Relaxed structures: TaWSi4

Films of TaWSi4 with (110) faces were cut to different thicknesses. Each has the bulk's composition, and bare surfaces. The in-plane lattice was held at the bulk's, and all atoms relaxed.

TaWSi4 (P4/mmm), relaxed in r2SCAN:
{"group": "P4/mmm", "cell": {"a": 3.236, "c": 7.98}, "sites": [["Si", "2g", 0, 0, 0.3367], ["Si", "2h", 0.5, 0.5, 0.1703], ["Ta", "1a", 0, 0, 0], ["W", "1d", 0.5, 0.5, 0.5]]}

TaWSi4 (P4/mmm), relaxed in r2SCAN+SOC:
{"group": "P4/mmm", "cell": {"a": 3.235, "c": 7.977}, "sites": [["Si", "2g", 0, 0, 0.3367], ["Si", "2h", 0.5, 0.5, 0.1703], ["Ta", "1a", 0, 0, 0], ["W", "1d", 0.5, 0.5, 0.5]]}

The (110) surface of TaWSi4 (P4/mmm), 4.6 Å film, relaxed in r2SCAN:
12
Lattice="7.98 0 0 0 4.576 0 0 0 15.2805" pbc="T T F"
Si 1.473 0 6.358
Si 6.507 0 6.358
Si 2.726 2.288 6.534
Si 5.254 2.288 6.534
W 3.99 0 6.557
Ta 0 2.288 6.802
Ta 0 0 8.479
Si 2.726 0 8.746
Si 5.254 0 8.746
W 3.99 2.288 8.724
Si 1.473 2.288 8.922
Si 6.507 2.288 8.922

The (110) surface of TaWSi4 (P4/mmm), 4.6 Å film, relaxed in PBEsol:
12
Lattice="7.9876 0 0 0 4.5611 0 0 0 15.2805" pbc="T T F"
Si 1.47 0 6.364
Si 6.518 0 6.364
Si 2.726 2.281 6.534
Si 5.262 2.281 6.534
W 3.994 0 6.561
Ta 0 2.281 6.799
Ta 0 0 8.482
Si 2.726 0 8.746
Si 5.262 0 8.746
W 3.994 2.281 8.719
Si 1.47 2.281 8.917
Si 6.518 2.281 8.917

The (110) surface of TaWSi4 (P4/mmm), 4.6 Å film, relaxed in r2SCAN+SOC:
12
Lattice="7.9772 0 0 0 4.5755 0 0 0 15.2805" pbc="T T F"
Si 1.46 0 6.356
Si 6.517 0 6.356
Si 2.724 2.288 6.515
Si 5.253 2.288 6.515
W 3.989 0 6.579
Ta 0 2.288 6.789
Ta 0 0 8.492
W 3.989 2.288 8.702
Si 2.724 0 8.765
Si 5.253 0 8.765
Si 1.46 2.288 8.925
Si 6.517 2.288 8.925

The (110) surface of TaWSi4 (P4/mmm), 6.8 Å film, relaxed in r2SCAN:
18
Lattice="7.98 0 0 0 4.576 0 0 0 17.5611" pbc="T T F"
Si 1.365 0 6.467
Si 6.615 0 6.467
Ta 0 2.288 6.516
Si 2.737 2.288 6.472
Si 5.243 2.288 6.472
W 3.99 0 6.662
Ta 0 0 8.781
Si 2.689 0 8.781
Si 5.291 0 8.781
Si 1.326 2.288 8.781
W 3.99 2.288 8.781
Si 6.654 2.288 8.781
W 3.99 0 10.899
Ta 0 2.288 11.045
Si 1.365 0 11.094
Si 6.615 0 11.094
Si 2.737 2.288 11.089
Si 5.243 2.288 11.089

The (110) surface of TaWSi4 (P4/mmm), 6.8 Å film, relaxed in PBEsol:
18
Lattice="7.9876 0 0 0 4.5611 0 0 0 17.5611" pbc="T T F"
Si 1.376 0 6.473
Si 6.611 0 6.473
Ta 0 2.281 6.526
Si 2.728 2.281 6.487
Si 5.26 2.281 6.487
W 3.994 0 6.666
Ta 0 0 8.781
Si 2.686 0 8.781
Si 5.302 0 8.781
Si 1.327 2.281 8.781
W 3.994 2.281 8.781
Si 6.661 2.281 8.781
W 3.994 0 10.895
Ta 0 2.281 11.035
Si 1.376 0 11.088
Si 6.611 0 11.088
Si 2.728 2.281 11.074
Si 5.26 2.281 11.074

The (110) surface of TaWSi4 (P4/mmm), 6.8 Å film, relaxed in r2SCAN+SOC:
18
Lattice="7.9772 0 0 0 4.5755 0 0 0 17.5611" pbc="T T F"
Si 1.359 0 6.459
Si 6.618 0 6.459
Ta 0 2.288 6.521
Si 2.735 2.288 6.475
Si 5.242 2.288 6.475
W 3.989 0 6.662
Ta 0 0 8.781
Si 2.686 0 8.781
Si 5.291 0 8.781
Si 1.328 2.288 8.781
W 3.989 2.288 8.781
Si 6.65 2.288 8.781
W 3.989 0 10.899
Ta 0 2.288 11.041
Si 1.359 0 11.102
Si 6.618 0 11.102
Si 2.735 2.288 11.087
Si 5.242 2.288 11.087

The (110) surface of TaWSi4 (P4/mmm), 9.1 Å film, relaxed in r2SCAN:
24
Lattice="7.98 0 0 0 4.576 0 0 0 19.8416" pbc="T T F"
Si 1.379 0 6.431
Si 6.601 0 6.431
Ta 0 2.288 6.462
Si 2.743 2.288 6.492
Si 5.237 2.288 6.492
W 3.99 0 6.668
Ta 0 0 8.747
Si 1.333 2.288 8.736
Si 6.647 2.288 8.736
Si 2.673 0 8.783
Si 5.307 0 8.783
W 3.99 2.288 8.807
W 3.99 0 11.035
Si 1.333 0 11.105
Si 6.647 0 11.105
Ta 0 2.288 11.094
Si 2.673 2.288 11.059
Si 5.307 2.288 11.059
W 3.99 2.288 13.174
Si 2.743 0 13.349
Si 5.237 0 13.349
Ta 0 0 13.379
Si 1.379 2.288 13.411
Si 6.601 2.288 13.411

The (110) surface of TaWSi4 (P4/mmm), 9.1 Å film, relaxed in PBEsol:
24
Lattice="7.9876 0 0 0 4.5611 0 0 0 19.8416" pbc="T T F"
Si 1.388 0 6.438
Si 6.599 0 6.438
Ta 0 2.281 6.483
Si 2.741 2.281 6.507
Si 5.247 2.281 6.507
W 3.994 0 6.673
Ta 0 0 8.748
Si 1.337 2.281 8.743
Si 6.651 2.281 8.743
Si 2.671 0 8.787
Si 5.316 0 8.787
W 3.994 2.281 8.82
W 3.994 0 11.022
Si 1.337 0 11.098
Si 6.651 0 11.098
Ta 0 2.281 11.094
Si 2.671 2.281 11.055
Si 5.316 2.281 11.055
W 3.994 2.281 13.168
Si 2.741 0 13.335
Si 5.247 0 13.335
Ta 0 0 13.358
Si 1.388 2.281 13.404
Si 6.599 2.281 13.404

The (110) surface of TaWSi4 (P4/mmm), 9.1 Å film, relaxed in r2SCAN+SOC:
24
Lattice="7.9772 0 0 0 4.5755 0 0 0 19.8416" pbc="T T F"
Si 1.368 0 6.429
Si 6.609 0 6.429
Ta 0 2.288 6.472
Si 2.743 2.288 6.489
Si 5.234 2.288 6.489
W 3.989 0 6.665
Ta 0 0 8.749
Si 1.335 2.288 8.739
Si 6.642 2.288 8.739
Si 2.671 0 8.783
Si 5.306 0 8.783
W 3.989 2.288 8.806
W 3.989 0 11.036
Si 1.335 0 11.103
Si 6.642 0 11.103
Ta 0 2.288 11.093
Si 2.671 2.288 11.058
Si 5.306 2.288 11.058
W 3.989 2.288 13.177
Ta 0 0 13.37
Si 2.743 0 13.353
Si 5.234 0 13.353
Si 1.368 2.288 13.412
Si 6.609 2.288 13.412

The (110) surface of TaWSi4 (P4/mmm), 11.4 Å film, relaxed in r2SCAN:
30
Lattice="7.98 0 0 0 4.576 0 0 0 22.1222" pbc="T T F"
Si 1.379 0 6.434
Si 6.601 0 6.434
Ta 0 2.288 6.464
Si 2.746 2.288 6.517
Si 5.234 2.288 6.517
W 3.99 0 6.671
Ta 0 0 8.741
Si 1.343 2.288 8.723
Si 6.637 2.288 8.723
Si 2.679 0 8.783
Si 5.301 0 8.783
W 3.99 2.288 8.831
Si 1.346 0 11.061
W 3.99 0 11.061
Si 6.634 0 11.061
Ta 0 2.288 11.061
Si 2.666 2.288 11.061
Si 5.315 2.288 11.061
Si 2.679 0 13.339
Si 5.301 0 13.339
W 3.99 2.288 13.291
Ta 0 0 13.381
Si 1.343 2.288 13.399
Si 6.637 2.288 13.399
W 3.99 0 15.451
Si 2.746 2.288 15.605
Si 5.234 2.288 15.605
Si 1.379 0 15.688
Si 6.601 0 15.688
Ta 0 2.288 15.658

The (110) surface of TaWSi4 (P4/mmm), 11.4 Å film, relaxed in PBEsol:
30
Lattice="7.9876 0 0 0 4.5611 0 0 0 22.1222" pbc="T T F"
Si 1.386 0 6.442
Si 6.601 0 6.442
Ta 0 2.281 6.488
Si 2.744 2.281 6.53
Si 5.244 2.281 6.53
W 3.994 0 6.682
Ta 0 0 8.745
Si 1.346 2.281 8.735
Si 6.641 2.281 8.735
Si 2.678 0 8.792
Si 5.309 0 8.792
W 3.994 2.281 8.842
Si 1.348 0 11.061
W 3.994 0 11.061
Si 6.64 0 11.061
Ta 0 2.281 11.061
Si 2.665 2.281 11.061
Si 5.323 2.281 11.061
Si 2.678 0 13.331
Si 5.309 0 13.331
W 3.994 2.281 13.28
Ta 0 0 13.377
Si 1.346 2.281 13.388
Si 6.641 2.281 13.388
W 3.994 0 15.44
Ta 0 2.281 15.634
Si 2.744 2.281 15.592
Si 5.244 2.281 15.592
Si 1.386 0 15.68
Si 6.601 0 15.68

The (110) surface of TaWSi4 (P4/mmm), 11.4 Å film, relaxed in r2SCAN+SOC:
30
Lattice="7.9772 0 0 0 4.5755 0 0 0 22.1222" pbc="T T F"
Si 1.373 0 6.425
Si 6.605 0 6.425
Ta 0 2.288 6.478
Si 2.745 2.288 6.514
Si 5.233 2.288 6.514
W 3.989 0 6.671
Ta 0 0 8.737
Si 1.344 2.288 8.728
Si 6.633 2.288 8.728
Si 2.677 0 8.785
Si 5.301 0 8.785
W 3.989 2.288 8.828
Si 1.344 0 11.061
W 3.989 0 11.061
Si 6.634 0 11.061
Ta 0 2.288 11.061
Si 2.665 2.288 11.061
Si 5.313 2.288 11.061
Si 2.677 0 13.338
Si 5.301 0 13.338
W 3.989 2.288 13.294
Ta 0 0 13.385
Si 1.344 2.288 13.394
Si 6.633 2.288 13.394
W 3.989 0 15.451
Ta 0 2.288 15.644
Si 2.745 2.288 15.608
Si 5.233 2.288 15.608
Si 1.373 0 15.697
Si 6.605 0 15.697
